Relaxed structures: La2Ir3AgGa4

One point defect at a time was put into La2Ir3AgGa4: Ga vacancy (site 3 of 3); Ir vacancy (5-fold site); Ir interstitial. The perfect cell has 30 atoms. Its lattice was held, and the atoms relaxed.

La2Ir3AgGa4 (P-4m2), relaxed in r2SCAN:
{"group": "P-4m2", "cell": {"a": 4.312, "c": 10.435}, "sites": [["Ag", "1b", 0.5, 0.5, 0], ["Ga", "1c", 0.5, 0.5, 0.5], ["Ga", "1d", 0, 0, 0.5], ["Ga", "2g", 0, 0.5, 0.131], ["Ir", "1a", 0, 0, 0], ["Ir", "2g", 0, 0.5, 0.3703], ["La", "2g", 0, 0.5, 0.7441]]}

La2Ir3AgGa4 (P-4m2), relaxed in PBEsol:
{"group": "P-4m2", "cell": {"a": 4.24, "c": 10.541}, "sites": [["Ag", "1b", 0.5, 0.5, 0], ["Ga", "1c", 0.5, 0.5, 0.5], ["Ga", "1d", 0, 0, 0.5], ["Ga", "2g", 0, 0.5, 0.1325], ["Ir", "1a", 0, 0, 0], ["Ir", "2g", 0, 0.5, 0.3685], ["La", "2g", 0, 0.5, 0.7429]]}

A neutral Ga vacancy (site 3 of 3) in La2Ir3AgGa4 (P-4m2), 30-atom cell, relaxed in r2SCAN:
29
Lattice="4.3116 4.3116 0 -8.6231 4.3116 0 0 0 10.4349" pbc="T T T"
Ag 2.004 2.129 0.035
Ir -4.481 4.478 0.043
Ir -0.009 4.45 0.135
Ir -4.254 8.29 0.239
Ga -2.279 4.104 1.149
Ga 2.198 4.468 1.245
Ga -6.493 4.318 1.555
La -0.074 6.36 2.543
La -0.041 2.207 2.664
La -4.34 6.47 2.767
Ir -2.204 4.245 3.743
Ir 2.065 4.407 3.819
Ir -6.545 4.306 4.031
Ga 2.033 2.255 5.235
Ga -4.303 4.226 5.233
Ga -0.087 4.371 5.224
Ga -2.106 6.369 5.243
Ga -2.269 2.181 5.252
Ga 4.156 4.359 5.275
Ir -4.358 6.446 6.493
Ir -0.131 2.223 6.593
Ir -4.312 2.161 6.779
La -6.572 4.317 7.71
La 1.861 4.231 7.906
La -2.147 4.365 7.858
Ga -4.414 6.474 8.958
Ag -0.503 2.005 9.349
Ga -4.128 2.291 9.368
Ag -2.189 6.451 10.431

A neutral Ga vacancy (site 3 of 3) in La2Ir3AgGa4 (P-4m2), 30-atom cell, relaxed in PBEsol:
29
Lattice="4.2396 4.2396 0 -8.4792 4.2396 0 0 0 10.5409" pbc="T T T"
Ag 1.942 2.105 0.023
Ir -4.403 4.425 0.039
Ir 0.011 4.36 0.128
Ir -4.169 8.169 0.219
Ga -2.237 3.994 1.154
Ga 2.182 4.427 1.275
Ga -6.372 4.247 1.571
La -0.089 6.238 2.589
La -0.011 2.183 2.7
La -4.269 6.369 2.795
Ir -2.165 4.163 3.75
Ir 2.027 4.321 3.841
Ir -6.427 4.232 4.044
Ga -2.226 2.139 5.305
Ga 1.975 2.205 5.303
Ga -4.229 4.16 5.281
Ga -0.088 4.273 5.291
Ga 4.096 4.296 5.323
Ga -2.075 6.262 5.289
Ir -4.29 6.342 6.572
Ir -0.156 2.162 6.741
Ir -4.24 2.131 6.868
La -6.452 4.246 7.787
La -2.116 4.327 7.908
La 1.826 4.139 7.963
Ga -4.344 6.38 9.038
Ag -0.597 1.978 9.474
Ga -3.997 2.262 9.463
Ag -2.128 6.338 10.531

A neutral Ir vacancy (5-fold site) in La2Ir3AgGa4 (P-4m2), 30-atom cell, relaxed in r2SCAN:
29
Lattice="4.3116 4.3116 0 -8.6231 4.3116 0 0 0 10.4349" pbc="T T T"
Ir -0.057 4.356 0.008
Ir -4.254 8.578 0.008
Ga 2.156 4.312 1.265
Ga -6.396 4.267 1.446
Ga -2.227 4.356 1.446
La 0 2.156 2.556
La 0.025 6.39 2.732
La -4.337 6.545 2.732
Ir 2.156 4.312 3.778
Ir -2.076 4.244 3.941
Ir -6.547 4.379 3.941
Ga -2.044 2.09 5.24
Ga 2.044 2.222 5.24
Ga -4.312 4.312 5.205
Ga -2.156 6.467 5.234
Ga -0.071 0.125 5.259
Ga 0.071 4.187 5.259
Ir 0.077 6.398 6.489
Ir -4.388 6.536 6.489
La -6.425 4.299 7.705
La -2.198 4.324 7.705
La 2.156 4.312 7.857
Ga -4.278 6.464 8.972
Ga -0.034 6.471 8.972
Ga 0 2.156 9.236
Ag -2.248 2.239 10.429
Ir -4.312 4.312 10.382
Ag -6.375 6.384 10.429
Ag -2.156 6.467 10.421

A neutral Ir vacancy (5-fold site) in La2Ir3AgGa4 (P-4m2), 30-atom cell, relaxed in PBEsol:
29
Lattice="4.2396 4.2396 0 -8.4792 4.2396 0 0 0 10.5409" pbc="T T T"
Ir -0.046 4.267 0.005
Ir -4.193 8.452 0.005
Ga 2.12 4.24 1.328
Ga -6.291 4.205 1.448
Ga -2.188 4.274 1.448
La 0 2.12 2.597
La 0.031 6.278 2.78
La -4.271 6.441 2.78
Ir 2.12 4.24 3.839
Ir -2.055 4.189 3.94
Ir -6.424 4.29 3.94
Ga -0.045 0.142 5.335
Ga -1.995 2.078 5.314
Ga 1.995 2.162 5.314
Ga 0.045 4.098 5.335
Ga -4.24 4.24 5.264
Ga -2.12 6.359 5.294
Ir 0.074 6.293 6.578
Ir -4.313 6.426 6.578
La -6.304 4.22 7.788
La -2.175 4.259 7.788
La 2.12 4.24 7.896
Ga -0.02 6.346 9.062
Ga -4.22 6.373 9.062
Ga 0 2.12 9.225
Ag -2.179 2.172 10.531
Ir -4.24 4.24 10.47
Ag -6.3 6.307 10.531
Ag -2.12 6.359 10.523

A neutral Ir interstitial in La2Ir3AgGa4 (P-4m2), 30-atom cell, relaxed in r2SCAN:
31
Lattice="4.3116 4.3116 0 -8.6231 4.3116 0 0 0 10.4349" pbc="T T T"
Ir -4.225 4.186 0.03
Ir 4.225 4.298 0.03
Ag -2.156 2.086 0.094
Ag 2.16 2.231 0.065
Ag -2.16 6.253 0.065
Ir 0 4.242 0.258
Ga -6.467 4.242 1.136
Ga -2.138 4.18 1.57
Ga 2.138 4.304 1.57
La -4.312 6.398 2.662
La 0.04 2.134 2.77
La -0.04 6.35 2.77
Ir -6.467 4.242 3.593
Ir 2.229 4.148 4.034
Ir -2.229 4.336 4.034
Ga -2.156 2.086 5.184
Ga 0 4.242 5.244
Ga -4.494 4.272 5.166
Ga -6.432 6.244 5.235
Ga -2.191 6.552 5.235
Ga -4.129 8.524 5.166
Ir 0.023 2.037 6.518
Ir -0.023 6.447 6.518
Ir -4.312 6.398 6.634
La -2.647 4.246 7.691
La 2.647 4.238 7.691
La -6.467 4.242 7.873
Ir 0 4.242 7.887
Ga 0.006 2.12 9.184
Ga -4.312 6.398 9.181
Ga -0.006 6.364 9.184

A neutral Ir interstitial in La2Ir3AgGa4 (P-4m2), 30-atom cell, relaxed in PBEsol:
31
Lattice="4.2396 4.2396 0 -8.4792 4.2396 0 0 0 10.5409" pbc="T T T"
Ir -4.161 4.13 0.032
Ir 4.161 4.212 0.032
Ag -2.12 2.051 0.086
Ag 2.133 2.177 0.073
Ag -2.133 6.165 0.073
Ir 0 4.171 0.233
Ga -6.359 4.171 1.197
Ga -2.11 4.112 1.578
Ga 2.11 4.231 1.578
La -4.24 6.291 2.706
La 0.04 2.091 2.803
La -0.04 6.251 2.803
Ir -6.359 4.171 3.64
Ir 2.171 4.098 4.039
Ir -2.171 4.245 4.039
Ga -4.395 4.206 5.217
Ga -4.084 8.377 5.217
Ga -2.12 2.051 5.261
Ga 0 4.171 5.315
Ga -6.316 6.159 5.279
Ga -2.163 6.423 5.279
Ir 0.043 1.992 6.602
Ir -0.043 6.351 6.602
Ir -4.24 6.291 6.72
La -2.606 4.169 7.767
La 2.606 4.173 7.767
La -6.359 4.171 7.933
Ir 0 4.171 7.977
Ga 0.02 2.068 9.268
Ga -4.24 6.291 9.251
Ga -0.02 6.275 9.268
